Computed properties of SrCuMnGe2 (C2)

SrCuMnGe2 was derived from SrCuMnGe2 (I-4m2) by rearranging the Mn and Cu atoms into a pattern of space group C2.

How was it computed?
The geometry is from PBEsol (420 eV cutoff) under symmetry constraints. Single-point runs followed with the hybrid HSE06.

Computing times, on virtual CPUs of a shared AMD EPYC server
Method | k-points | One run
PBEsol | 6×6×6 | 2.4 min on 4 CPUs
r2SCAN | 6×6×6 | 2.8 min on 4 CPUs
HSE06 | 6×6×6 | 4.6 min on 16 CPUs
HSEsol | 6×6×6 | 3.5 min on 16 CPUs
PBEsol+DMFT (w2dynamics) | 8×6×8 | not given
One run is the wall time to compute the 15-atom cell from scratch, at fixed geometry with those k-points, plus any analysis of its bands, orbitals and charges, which differs between methods. DMFT's k-points and times are for primitive cells, which can have fewer atoms, and one run covers its bands and all the iterations of its loop.

The formation energy's elemental references include antiferromagnetic fcc Mn. HSE06 tends to make a metal's bands too wide and its moments too large, so a GGA is often nearer to measurement. Bulk SrCuMnGe2 (C2 order) was computed with parallel spins. At its relaxed geometry under PBEsol, the lower of two antiparallel starts ends about 55 meV per magnetic atom lower, so the moment, gap and stability given are not the ground state's.

Where are the atoms?
The crystal is monoclinic (C2). Its primitive cell in extended XYZ format, in Å:
15
Lattice="0.0081 0 5.8373 5.2651 0 2.9257 -0.004 8.8658 -2.9187" pbc="T T T"
Mn 2.633 7.367 1.463
Mn 2.637 4.518 4.381
Mn 2.637 7.367 4.381
Cu 2.633 1.423 1.463
Cu 2.633 4.47 1.463
Cu 2.637 1.458 4.381
Ge 3.898 8.801 2.926
Ge 3.923 5.954 5.836
Ge 3.902 2.971 2.94
Ge 1.351 5.954 2.927
Ge 1.363 2.971 -0.015
Ge 1.367 8.801 0
Sr 0 0.055 0
Sr 0 5.882 0
Sr 0.004 2.933 2.919

What is known of its stability?
At 0 K, the machine-learned potential PET-OMat-S finds no imaginary vibration in a supercell of 60 atoms. In PBEsol another ordering, of space group F222, lies 11 meV/atom lower.

What does the calculation predict?
Property | PBEsol | HSE06
Formation energy (eV/atom) | −0.322 | n/a
Spin moment per atom (μB) | 0.47 | 0.76
Volume per atom (Å³) | 18.15 | n/a

It has no band gap in PBEsol. It has none in HSE06 or HSEsol either. Dynamical mean-field theory (PBEsol+DMFT in w2dynamics; U = 6 eV and J = 0.76 eV on Mn d) describes the paramagnet at 600 K. Such results depend on U and J. The paramagnet is a bad metal, in which d electrons of Mn scatter too strongly to form quasiparticles, so it has no mass enhancement. It has unscreened d moments of up to 3.0 μB.